Relaxed structures: Zr8Ge2C3N3

One point defect at a time was put into Zr8Ge2C3N3: C vacancy (site 2 of 2); C-on-N antisite (site 1 of 2); C-on-N antisite (site 2 of 2). The perfect cell has 48 atoms. Its lattice was held, and the atoms relaxed.

Zr8Ge2C3N3 (P-3m1), relaxed in r2SCAN:
{"group": "P-3m1", "cell": {"a": 3.307, "c": 24.282}, "sites": [["C", "1a", 0, 0, 0], ["C", "2d", "1/3", "2/3", 0.8856], ["Ge", "2d", "1/3", "2/3", 0.2526], ["N", "1b", 0, 0, 0.5], ["N", "2d", "1/3", "2/3", 0.6069], ["Zr", "2c", 0, 0, 0.1643], ["Zr", "2c", 0, 0, 0.3412], ["Zr", "2d", "1/3", "2/3", 0.0548], ["Zr", "2d", "1/3", "2/3", 0.4447]]}

Zr8Ge2C3N3 (P-3m1), relaxed in PBEsol:
{"group": "P-3m1", "cell": {"a": 3.275, "c": 24.175}, "sites": [["C", "1a", 0, 0, 0], ["C", "2d", "1/3", "2/3", 0.1138], ["Ge", "2d", "1/3", "2/3", 0.7476], ["N", "1b", 0, 0, 0.5], ["N", "2d", "1/3", "2/3", 0.3928], ["Zr", "2c", 0, 0, 0.1638], ["Zr", "2c", 0, 0, 0.3415], ["Zr", "2d", "1/3", "2/3", 0.555], ["Zr", "2d", "1/3", "2/3", 0.9454]]}

A neutral C vacancy (site 2 of 2) in Zr8Ge2C3N3 (P-3m1), 48-atom cell, relaxed in r2SCAN:
{"group": "P31m", "cell": {"a": 5.729, "c": 24.282}, "sites": [["C", "2b", "1/3", "2/3", 0.1137], ["C", "3c", 0, 0.3341, 0.8855], ["C", "3c", 0, 0.6651, 0.0005], ["Ge", "1a", 0, 0, 0.7471], ["Ge", "2b", "1/3", "2/3", 0.7472], ["Ge", "3c", 0, 0.3138, 0.2531], ["N", "1a", 0, 0, 0.3931], ["N", "2b", "1/3", "2/3", 0.3936], ["N", "3c", 0, 0.333, 0.6069], ["N", "3c", 0, 0.6669, 0.5001], ["Zr", "1a", 0, 0, 0.5554], ["Zr", "1a", 0, 0, 0.9453], ["Zr", "2b", "1/3", "2/3", 0.5554], ["Zr", "2b", "1/3", "2/3", 0.9438], ["Zr", "3c", 0, 0.3334, 0.4448], ["Zr", "3c", 0, 0.3475, 0.0535], ["Zr", "3c", 0, 0.6552, 0.1661], ["Zr", "3c", 0, 0.6646, 0.3414], ["Zr", "3c", 0, 0.6663, 0.6587], ["Zr", "3c", 0, 0.6671, 0.8354]]}

A neutral C vacancy (site 2 of 2) in Zr8Ge2C3N3 (P-3m1), 48-atom cell, relaxed in PBEsol:
{"group": "P31m", "cell": {"a": 5.672, "c": 24.175}, "sites": [["C", "2b", "1/3", "2/3", 0.8867], ["C", "3c", 0, 0.335, 0.9995], ["C", "3c", 0, 0.6659, 0.1139], ["Ge", "1a", 0, 0, 0.2527], ["Ge", "2b", "1/3", "2/3", 0.2526], ["Ge", "3c", 0, 0.6792, 0.7471], ["N", "1a", 0, 0, 0.6072], ["N", "2b", "1/3", "2/3", 0.6068], ["N", "3c", 0, 0.333, 0.4999], ["N", "3c", 0, 0.6669, 0.3929], ["Zr", "1a", 0, 0, 0.0547], ["Zr", "1a", 0, 0, 0.4449], ["Zr", "2b", "1/3", "2/3", 0.056], ["Zr", "2b", "1/3", "2/3", 0.445], ["Zr", "3c", 0, 0.3329, 0.1641], ["Zr", "3c", 0, 0.3337, 0.3417], ["Zr", "3c", 0, 0.3346, 0.6583], ["Zr", "3c", 0, 0.3423, 0.8345], ["Zr", "3c", 0, 0.6536, 0.9465], ["Zr", "3c", 0, 0.6667, 0.555]]}

A neutral C-on-N antisite (site 1 of 2) in Zr8Ge2C3N3 (P-3m1), 48-atom cell, relaxed in r2SCAN:
{"group": "P-31m", "cell": {"a": 5.729, "c": 24.282}, "sites": [["C", "1a", 0, 0, 0], ["C", "1b", 0, 0, 0.5], ["C", "2c", "1/3", "2/3", 0], ["C", "6k", 0, 0.3333, 0.1143], ["Ge", "6k", 0, 0.3347, 0.7478], ["N", "2d", "1/3", "2/3", 0.5], ["N", "6k", 0, 0.3326, 0.3923], ["Zr", "2e", 0, 0, 0.1642], ["Zr", "2e", 0, 0, 0.3399], ["Zr", "4h", "1/3", "2/3", 0.164], ["Zr", "4h", "1/3", "2/3", 0.3408], ["Zr", "6k", 0, 0.3296, 0.5552], ["Zr", "6k", 0, 0.3333, 0.9453]]}

A neutral C-on-N antisite (site 1 of 2) in Zr8Ge2C3N3 (P-3m1), 48-atom cell, relaxed in PBEsol:
{"group": "P-31m", "cell": {"a": 5.672, "c": 24.175}, "sites": [["C", "1a", 0, 0, 0], ["C", "1b", 0, 0, 0.5], ["C", "2c", "1/3", "2/3", 0], ["C", "6k", 0, 0.3333, 0.1137], ["Ge", "6k", 0, 0.3344, 0.748], ["N", "2d", "1/3", "2/3", 0.5], ["N", "6k", 0, 0.3325, 0.3921], ["Zr", "2e", 0, 0, 0.1637], ["Zr", "2e", 0, 0, 0.3405], ["Zr", "4h", "1/3", "2/3", 0.1635], ["Zr", "4h", "1/3", "2/3", 0.3411], ["Zr", "6k", 0, 0.331, 0.555], ["Zr", "6k", 0, 0.3333, 0.9454]]}

A neutral C-on-N antisite (site 2 of 2) in Zr8Ge2C3N3 (P-3m1), 48-atom cell, relaxed in r2SCAN:
{"group": "P31m", "cell": {"a": 5.729, "c": 24.282}, "sites": [["C", "1a", 0, 0, 0.1139], ["C", "1a", 0, 0, 0.392], ["C", "2b", "1/3", "2/3", 0.114], ["C", "3c", 0, 0.3333, 0.8854], ["C", "3c", 0, 0.6667, 0.9997], ["Ge", "1a", 0, 0, 0.7476], ["Ge", "2b", "1/3", "2/3", 0.7476], ["Ge", "3c", 0, 0.3263, 0.2521], ["N", "2b", "1/3", "2/3", 0.393], ["N", "3c", 0, 0.3339, 0.6073], ["N", "3c", 0, 0.6672, 0.5012], ["Zr", "1a", 0, 0, 0.5562], ["Zr", "1a", 0, 0, 0.945], ["Zr", "2b", "1/3", "2/3", 0.5557], ["Zr", "2b", "1/3", "2/3", 0.945], ["Zr", "3c", 0, 0.3301, 0.4451], ["Zr", "3c", 0, 0.3332, 0.0544], ["Zr", "3c", 0, 0.6645, 0.341], ["Zr", "3c", 0, 0.6662, 0.1637], ["Zr", "3c", 0, 0.6666, 0.8356], ["Zr", "3c", 0, 0.6668, 0.6593]]}

A neutral C-on-N antisite (site 2 of 2) in Zr8Ge2C3N3 (P-3m1), 48-atom cell, relaxed in PBEsol:
{"group": "P31m", "cell": {"a": 5.672, "c": 24.175}, "sites": [["C", "1a", 0, 0, 0.6081], ["C", "1a", 0, 0, 0.8867], ["C", "2b", "1/3", "2/3", 0.8866], ["C", "3c", 0, 0.3333, 0.0003], ["C", "3c", 0, 0.6667, 0.1139], ["Ge", "1a", 0, 0, 0.2521], ["Ge", "2b", "1/3", "2/3", 0.2521], ["Ge", "3c", 0, 0.673, 0.7481], ["N", "2b", "1/3", "2/3", 0.6073], ["N", "3c", 0, 0.3327, 0.499], ["N", "3c", 0, 0.6662, 0.3924], ["Zr", "1a", 0, 0, 0.0548], ["Zr", "1a", 0, 0, 0.4443], ["Zr", "2b", "1/3", "2/3", 0.0548], ["Zr", "2b", "1/3", "2/3", 0.4446], ["Zr", "3c", 0, 0.3332, 0.341], ["Zr", "3c", 0, 0.3333, 0.1639], ["Zr", "3c", 0, 0.3337, 0.8368], ["Zr", "3c", 0, 0.3361, 0.6588], ["Zr", "3c", 0, 0.6668, 0.9457], ["Zr", "3c", 0, 0.6687, 0.5545]]}
